Tetragonal Cu5In4 from first principles

This crystal was derived from Cu5Al4 (I4/mmm) by replacing Al by In.

We optimised the atoms and lattice with plane-wave r2SCAN in VASP, keeping the symmetry. For comparison we relaxed it with the machine-learned potential PET-MAD-S 1.6.

Computing times, on virtual CPUs of a shared Intel Xeon server
Method | k-points | One run
r2SCAN (VASP) | 9×9×9 | not given
r2SCAN (GPAW) | 9×9×9 | 5.8 min on 8 CPUs
PET-MAD-S 1.6 | n/a | under 1 s on 1 CPU
One run is the wall time to compute the 9-atom cell from scratch, at fixed geometry with those k-points, plus any analysis of its bands, orbitals and charges, which differs between methods.

A machine-learned potential finds that this structure, once disturbed, distorts and gains at least 50 meV per atom. The density of states is a broadened average over interpolated bands, and can be 20% or more from the value at the Fermi level itself.

The crystal is tetragonal (I4/mmm). Its primitive cell in POSCAR format:
Cu5In4
1.0
-4.299 2.0265 -4.299
4.299 2.0265 4.299
4.299 -2.0265 -4.299
In Cu
4 5
Direct
0 0.307 0.307
0 0.693 0.693
0.307 0 0.307
0.693 0 0.693
0 0 0
0.3488 0.3488 0.6976
0.6512 0.6512 0.3024
0.3488 0.6512 0
0.6512 0.3488 0

Property | r2SCAN | PET-MAD-S 1.6
Formation energy (eV/atom) | 0.103 | 0.070
Volume per atom (Å³) | 16.65 | 16.41
Density of states at E_F (states/eV per atom) | 0.34 | n/a

It has no band gap in r2SCAN.

At 0 K, PET-MAD-S 1.6 finds a vibration that is very soft or unstable. In r2SCAN it is unstable against its elements.